Relaxed structures: Sc3InGaN5

In Sc3InGaN5, one Sc atom in 9 (site 3 of 3) was replaced by Mg, Y or Zr. All runs used one cell of 30 atoms, in which the atoms and the lattice relaxed.

Mg substituting for Sc (site 3 of 3) in Sc3InGaN5 (Cm), 1 in 9, relaxed in PBEsol (VASP):
30
Lattice="5.238 4.7271 0.0385 -5.238 4.7271 -0.0385 -3.76 0 6.6963" pbc="T T T"
Ga 0.016 6.303 0.065
N -1.373 1.576 0.681
N -1.373 4.729 0.667
N -1.373 7.876 0.667
Sc -2.841 3.149 1.317
Sc -2.853 6.303 1.297
Sc 2.397 4.73 1.355
N 0.986 3.155 2.039
N -4.252 4.723 2.001
N 0.959 6.303 1.977
Sc -0.455 1.576 2.673
Sc -0.431 4.731 2.671
Sc -0.431 7.874 2.671
N -1.879 3.174 3.279
N 3.359 4.704 3.318
N -1.897 6.303 3.29
Mg -3.302 1.576 4.022
Sc -3.307 4.706 4.041
Sc -3.307 7.899 4.041
N -4.681 3.155 4.691
N 0.557 4.724 4.73
N -4.673 6.303 4.655
In -6.159 4.736 5.317
In -0.921 3.142 5.356
In -0.892 6.303 5.357
N -2.468 1.576 6.099
N -2.457 4.727 6.1
N -2.457 7.878 6.1
Ga -3.767 3.142 6.679
Ga 1.471 4.737 6.717

Y substituting for Sc (site 3 of 3) in Sc3InGaN5 (Cm), 1 in 9, relaxed in PBEsol (VASP):
30
Lattice="5.2688 4.7693 0.0492 -5.2688 4.7693 -0.0492 -3.7688 0 6.7611" pbc="T T T"
Ga 0.03 3.201 0.103
Ga -5.238 4.747 0.054
Ga 0.043 6.359 0.104
N -1.362 1.59 0.65
N -1.367 4.773 0.668
N -1.367 7.945 0.668
Sc -2.854 3.19 1.303
Sc -2.839 6.359 1.326
Sc 2.415 4.759 1.352
N 0.991 3.182 2.035
N -4.278 4.767 1.986
N 0.972 6.359 1.982
Sc -0.43 1.59 2.662
Sc -0.458 4.761 2.684
Sc -0.458 7.958 2.684
N -1.882 3.218 3.272
N 3.387 4.731 3.322
N -1.915 6.359 3.33
Y -3.319 1.59 4.11
Sc -3.337 4.794 4.073
Sc -3.337 7.924 4.073
N -4.717 6.359 4.64
N -4.759 3.229 4.686
N 0.51 4.72 4.735
In -0.884 3.175 5.429
In -6.153 4.774 5.38
In -0.913 6.359 5.426
N -2.418 1.59 6.235
N -2.472 4.76 6.152
N -2.472 7.958 6.152

Zr substituting for Sc (site 3 of 3) in Sc3InGaN5 (Cm), 1 in 9, relaxed in PBEsol (VASP):
30
Lattice="5.2467 4.7373 0.0357 -5.2467 4.7373 -0.0357 -3.7701 0 6.7428" pbc="T T T"
Ga -0.007 6.316 0.01
Ga 0.024 3.163 0.103
Ga -5.223 4.732 0.067
N -1.342 1.579 0.655
N -1.345 4.735 0.66
N -1.345 7.898 0.66
Sc -2.864 3.164 1.31
Sc 2.382 4.732 1.346
Sc -2.856 6.316 1.332
N 0.985 3.156 2.027
N -4.262 4.74 1.991
N 1.003 6.316 2.062
Sc -0.441 1.579 2.672
Sc -0.461 4.734 2.669
Sc -0.461 7.899 2.669
N -1.921 3.151 3.319
N -1.918 6.316 3.313
N 3.326 4.745 3.354
Zr -3.316 1.579 4.042
Sc -3.316 4.75 4.042
Sc -3.316 7.883 4.042
N -4.706 3.151 4.664
N 0.541 4.745 4.7
N -4.701 6.316 4.703
In -0.892 3.17 5.415
In -6.139 4.726 5.379
In -0.928 6.316 5.412
N -2.461 1.579 6.131
N -2.469 4.733 6.14
N -2.469 7.9 6.14
